Relaxed structures: C7H8N2O2

In C7H8N2O2, every N atom was replaced by P, As, Sb or Bi. Each began in the structure of C7H8N2O2, and the atoms and the lattice relaxed within its symmetry.

C7H8N2O2 (P-1), relaxed in rVV10 (VASP) (doubtful):
{"group": "P-1", "cell": {"a": 4.308, "b": 8.97, "c": 10.179, "alpha": 63.97, "beta": 86.2, "gamma": 77.6}, "sites": [["C", "2i", 0.0975, 0.3709, 0.78], ["C", "2i", 0.2064, 0.2181, 0.897], ["C", "2i", 0.2217, 0.8422, 0.355], ["C", "2i", 0.2938, 0.3734, 0.6606], ["C", "2i", 0.3391, 0.6878, 0.8507], ["C", "2i", 0.407, 0.8117, 0.7], ["C", "2i", 0.4852, 0.7778, 0.2877], ["H", "2i", 0.0879, 0.6792, 0.8593], ["H", "2i", 0.0999, 0.529, 0.2242], ["H", "2i", 0.136, 0.1551, 0.0091], ["H", "2i", 0.1788, 0.7585, 0.4685], ["H", "2i", 0.2599, 0.0568, 0.5381], ["H", "2i", 0.2731, 0.4725, 0.5496], ["H", "2i", 0.3934, 0.73, 0.9316], ["H", "2i", 0.4885, 0.5636, 0.874], ["N", "2i", 0.0426, 0.9914, 0.2839], ["N", "2i", 0.2073, 0.966, 0.6397], ["O", "2i", 0.3596, 0.2237, 0.3703], ["O", "2i", 0.4619, 0.1255, 0.8576]]}

C7H8N2O2 (P-1), relaxed in LDA (our DFT code):
{"group": "P-1", "cell": {"a": 4.234, "b": 8.905, "c": 9.814, "alpha": 63.76, "beta": 86.48, "gamma": 77.59}, "sites": [["C", "2i", 0.0935, 0.3698, 0.7805], ["C", "2i", 0.2063, 0.2148, 0.8997], ["C", "2i", 0.2222, 0.84, 0.3586], ["C", "2i", 0.2886, 0.3744, 0.6573], ["C", "2i", 0.3341, 0.69, 0.8513], ["C", "2i", 0.41, 0.8157, 0.7], ["C", "2i", 0.4889, 0.7776, 0.2896], ["H", "2i", 0.0737, 0.69, 0.8576], ["H", "2i", 0.1067, 0.5284, 0.2225], ["H", "2i", 0.1362, 0.1487, 0.0173], ["H", "2i", 0.1762, 0.7535, 0.4764], ["H", "2i", 0.2671, 0.0646, 0.5301], ["H", "2i", 0.2681, 0.4763, 0.5416], ["H", "2i", 0.3994, 0.7241, 0.9399], ["H", "2i", 0.4742, 0.5624, 0.8724], ["N", "2i", 0.0404, 0.9893, 0.2864], ["N", "2i", 0.2113, 0.9701, 0.6376], ["O", "2i", 0.3508, 0.2188, 0.3694], ["O", "2i", 0.4587, 0.1257, 0.8575]]}

C7H8N2O2 (P-1), relaxed in vdW-DF2 (VASP):
{"group": "P-1", "cell": {"a": 4.387, "b": 9.202, "c": 10.436, "alpha": 64.43, "beta": 82.61, "gamma": 76.46}, "sites": [["C", "2i", 0.1051, 0.1496, 0.2196], ["C", "2i", 0.2125, 0.1134, 0.1055], ["C", "2i", 0.2225, 0.1953, 0.648], ["C", "2i", 0.2993, 0.035, 0.3358], ["C", "2i", 0.3406, 0.5378, 0.1524], ["C", "2i", 0.4034, 0.5117, 0.3009], ["C", "2i", 0.4819, 0.0646, 0.7141], ["H", "2i", 0.0895, 0.7558, 0.7763], ["H", "2i", 0.0959, 0.537, 0.1432], ["H", "2i", 0.1432, 0.1611, 0.9972], ["H", "2i", 0.1839, 0.2238, 0.5377], ["H", "2i", 0.2526, 0.5959, 0.4574], ["H", "2i", 0.278, 0.0256, 0.4431], ["H", "2i", 0.3886, 0.6573, 0.0755], ["H", "2i", 0.4937, 0.4403, 0.1289], ["N", "2i", 0.0438, 0.2739, 0.7167], ["N", "2i", 0.2033, 0.6065, 0.3591], ["O", "2i", 0.3687, 0.593, 0.6297], ["O", "2i", 0.4666, 0.9823, 0.1433]]}

C7H8N2O2 (P-1), relaxed in r2SCAN+D3(BJ) (our DFT code):
{"group": "P-1", "cell": {"a": 4.326, "b": 9.047, "c": 10.248, "alpha": 63.85, "beta": 83.3, "gamma": 77.14}, "sites": [["C", "2i", 0.1014, 0.1433, 0.2219], ["C", "2i", 0.2111, 0.1081, 0.1066], ["C", "2i", 0.22, 0.2014, 0.6443], ["C", "2i", 0.2974, 0.0269, 0.3404], ["C", "2i", 0.3365, 0.5402, 0.1518], ["C", "2i", 0.4062, 0.5122, 0.3013], ["C", "2i", 0.4831, 0.0706, 0.7113], ["H", "2i", 0.0885, 0.5391, 0.1435], ["H", "2i", 0.0959, 0.7616, 0.775], ["H", "2i", 0.1415, 0.158, 0.9953], ["H", "2i", 0.1765, 0.2313, 0.532], ["H", "2i", 0.2592, 0.5928, 0.4615], ["H", "2i", 0.2775, 0.014, 0.4505], ["H", "2i", 0.3832, 0.6628, 0.0732], ["H", "2i", 0.4885, 0.4423, 0.1275], ["N", "2i", 0.0421, 0.2778, 0.7145], ["N", "2i", 0.2064, 0.6044, 0.3611], ["O", "2i", 0.3629, 0.5911, 0.6298], ["O", "2i", 0.4638, 0.9786, 0.1458]]}

C7H8N2O2 (P-1), relaxed in HSE06+D3(BJ) (our DFT code):
{"group": "P-1", "cell": {"a": 4.393, "b": 9.201, "c": 10.291, "alpha": 112.13, "beta": 97.14, "gamma": 103.18}, "sites": [["C", "2i", 0.0797, 0.4852, 0.3023], ["C", "2i", 0.1225, 0.4592, 0.1543], ["C", "2i", 0.2459, 0.1418, 0.7759], ["C", "2i", 0.325, 0.1083, 0.8911], ["C", "2i", 0.3259, 0.0261, 0.659], ["C", "2i", 0.4159, 0.1989, 0.3546], ["C", "2i", 0.4515, 0.9314, 0.7121], ["H", "2i", 0.0389, 0.66, 0.9239], ["H", "2i", 0.0665, 0.5564, 0.13], ["H", "2i", 0.1414, 0.2356, 0.7719], ["H", "2i", 0.1451, 0.404, 0.4608], ["H", "2i", 0.2914, 0.0123, 0.5491], ["H", "2i", 0.3065, 0.1588, 0.0018], ["H", "2i", 0.3675, 0.4596, 0.1468], ["H", "2i", 0.4051, 0.2279, 0.4664], ["N", "2i", 0.1845, 0.3921, 0.3609], ["N", "2i", 0.3139, 0.2757, 0.2863], ["O", "2i", 0.0458, 0.4121, 0.6297], ["O", "2i", 0.4499, 0.9812, 0.8534]]}

C7H8P2O2 (P-1), relaxed in rVV10 (VASP):
{"group": "P-1", "cell": {"a": 6.394, "b": 7.334, "c": 10.489, "alpha": 100.24, "beta": 102.48, "gamma": 111.35}, "sites": [["C", "2i", 0.1083, 0.1902, 0.3041], ["C", "2i", 0.137, 0.9254, 0.7254], ["C", "2i", 0.16, 0.4361, 0.7198], ["C", "2i", 0.2131, 0.414, 0.8618], ["C", "2i", 0.2672, 0.0095, 0.6435], ["C", "2i", 0.4833, 0.9248, 0.1513], ["C", "2i", 0.4911, 0.8938, 0.2771], ["H", "2i", 0.0577, 0.301, 0.8758], ["H", "2i", 0.194, 0.996, 0.5372], ["H", "2i", 0.2037, 0.2207, 0.411], ["H", "2i", 0.2641, 0.5627, 0.9344], ["H", "2i", 0.3307, 0.6692, 0.5902], ["H", "2i", 0.3407, 0.8113, 0.3083], ["H", "2i", 0.3419, 0.8867, 0.0591], ["H", "2i", 0.3627, 0.3726, 0.8861], ["O", "2i", 0.0436, 0.619, 0.3543], ["O", "2i", 0.2923, 0.9657, 0.8535], ["P", "2i", 0.2577, 0.2877, 0.1974], ["P", "2i", 0.3995, 0.5255, 0.6408]]}
